Crystal record: Cd2ScIn2GaO8 (C2/m)

Cd2ScIn2GaO8 was modelled from Cd2In3GaO8 (R-3m; itself made from CdIn2O4 by substitution) by replacing 33.3% of the In by Sc in an ordered pattern.

How was it computed?
PBE: plane-wave DFT (VASP), gave the structure
HSEsol: hybrid DFT (VASP), at the PBE geometry
MACE-MPA-0+D3(BJ): machine-learned potential, relaxed for itself

Computing times, on virtual CPUs of a shared server
Method | k-points | One run
PBE (VASP) | 5×5×5 | 3.1 min on 4 CPUs
r2SCAN+rVV10 (VASP) | 5×5×5 | 5.5 min on 6 CPUs
HSEsol (VASP) | 3×3×3 | 13 min on 12 CPUs
MACE-MPA-0+D3(BJ) | n/a | under 1 s on 1 CPU
One run is the wall time to compute the 14-atom cell from scratch, at fixed geometry with those k-points, plus any analysis of its bands, orbitals and charges, which differs between methods.

What does the calculation predict?
Property | Method and value
Band gap (eV) | PBE gives 1.38, HSEsol gives 2.74
Formation energy (eV/atom) | PBE gives −1.820, MACE-MPA-0+D3(BJ) gives −2.027
Volume per atom (Å³) | PBE gives 13.60, MACE-MPA-0+D3(BJ) gives 13.29
Bulk modulus (GPa) | MACE-MPA-0+D3(BJ) gives 139
Harmonic-mean electron mass (m_e) | PBE gives 0.208

In PBE the gap is indirect; the valence edge is mainly O p.

What is known of its stability?
At 0 K, MACE-MPA-0+D3(BJ) finds no imaginary vibration at the zone centre. Its PBE energy of mixing from Cd2In3GaO8 and Cd2Sc3GaO8 in the R-3m structure is +13 meV/atom.

Where are the atoms?
The crystal is monoclinic (C2/m). Its primitive cell in fractional coordinates:
a, b, c = 6.439, 6.375, 6.439 Å; α, β, γ = 60.81°, 60.92°, 60.81°
O 0.7313 0.7449 0.7313
O 0.2758 0.7042 0.2758
O 0.7038 0.2668 0.2783
O 0.2783 0.2668 0.7038
O 0.2962 0.7332 0.7217
O 0.7217 0.7332 0.2962
O 0.2687 0.2551 0.2687
O 0.7242 0.2958 0.7242
Ga 0.5 0.5 0.5
Cd 0.1221 0.1287 0.1221
Cd 0.8779 0.8713 0.8779
Sc 0.5 0 0.5
In 0.5 0.5 0
In 0 0.5 0.5